Monoclinic Li2MnGaO4 from first principles

The starting structure is that of Li2CrFeO4 (C2), with Cr replaced by Mn, and Fe replaced by Ga.

VASP relaxed the atoms and the lattice in PBE+U, with PBE PAW potentials (Li_sv, O, Mn_pv, Ga_d), a 520 eV cutoff, Gaussian smearing of 0.05 eV, U = 3.9 eV on Mn d and 4×4×4 k-points along the computed cell's own vectors. r2SCAN was run once at that geometry, with no U, from the same starting spins. The spins are collinear and spin–orbit coupling is left out, so no moment has an orbital part. An atom's moment is the part within a sphere round it, so the atoms' moments needn't add up to the cell's. In a test, such moments on V to Ni lay typically 0.2 to 0.4 μB from measured ordered moments. In a test, a search of spin orders like the one below ended with antiparallel spins for three in four known antiferromagnets, and with parallel ones for seven in eight ferromagnets.

Computing times, on virtual CPUs of a shared Intel Xeon server
Method | k-points | Work | Runs | Total CPU time
PBE+U (VASP) | 4×4×4 | 1 cell of 24 atoms, relaxed | 6 | 2.4 h
r2SCAN (VASP) | 4×4×4 | 1 cell of 24 atoms, fixed geometry | 1 | 53 min
A total includes any relaxation, mostly from another method's geometry, and further runs for band edges, spin states, other properties or references, whose cells and meshes can differ.

The PBE+U formation energy is against the pure elements, each relaxed by the same method but with no U on Mn. It includes the fitted corrections of Wang et al. (2021) that the Materials Project uses: −0.687 eV for each O and −1.668 eV for each Mn. In a test on known compounds, such values lay typically 0.05 eV per atom from measured enthalpies, and over 0.18 in one case of ten. It doesn't show whether the crystal is stable against other compounds.

Property | Method and value
Net spin moment of the 24-atom cell | PBE+U gives 4.00 μB, r2SCAN gives 4.00 μB
Formation energy | PBE+U gives −2.223 eV/atom
Volume | PBE+U gives 9.40 Å³ per atom

In PBE+U the state given has antiparallel spins that don't cancel, and a gap at the computed k-points. Its spins started with sizes of 5 μB on Mn. The crystal was first relaxed from a start with parallel spins, and two other patterns of signs were then tried at that geometry. The lower lay 18 meV per atom of Mn below the first state, so it was relaxed in its turn and is the one given. The first had parallel spins, with a net moment of 12.00 μB for this cell. An order that wasn't tried may lie lower. The relaxation kept the symmetry of the atoms and their starting spins. Any distortions of under 0.02 Å were then averaged out.

The crystal is monoclinic, C2 (No. 5), with a = 9.832 Å, b = 8.670 Å, c = 5.325 Å, β = 96.5°. These and the sites are of the conventional cell, and the computed one has 24 atoms.

Element | Site | Position | Spin moment in PBE+U (μB) | Spin moment in r2SCAN (μB)
Li | 4c | 0.2512, 0.0809, 0.2466 | 0.00 | 0.00
Li | 4c | 0.2498, 0.7474, 0.2423 | 0.00 | 0.00
Li | 4c | 0.2465, 0.4219, 0.2352 | 0.00 | 0.00
O | 4c | 0.3807, 0.5844, 0.1128 | 0.05 | 0.06
O | 4c | 0.3823, 0.9172, 0.1079 | −0.06 | −0.06
O | 4c | 0.3904, 0.2481, 0.1339 | −0.02 | 0.00
O | 4c | 0.1090, 0.9179, 0.3634 | −0.02 | 0.00
O | 4c | 0.1087, 0.2507, 0.3699 | 0.00 | 0.00
O | 4c | 0.3813, 0.0815, 0.6083 | 0.06 | 0.06
Mn | 2a | 0, 0.5814, 0 | 3.84 | 3.72
Mn | 2b | 0, 0.4184, 1/2 | −3.83 | −3.70
Mn | 2b | 0, 0.0837, 1/2 | 3.84 | 3.72
Ga | 2a | 0, 0.2486, 0 | 0.01 | 0.01
Ga | 2a | 0, 0.9193, 0 | 0.01 | 0.01
Ga | 2b | 0, 0.7485, 1/2 | 0.00 | 0.00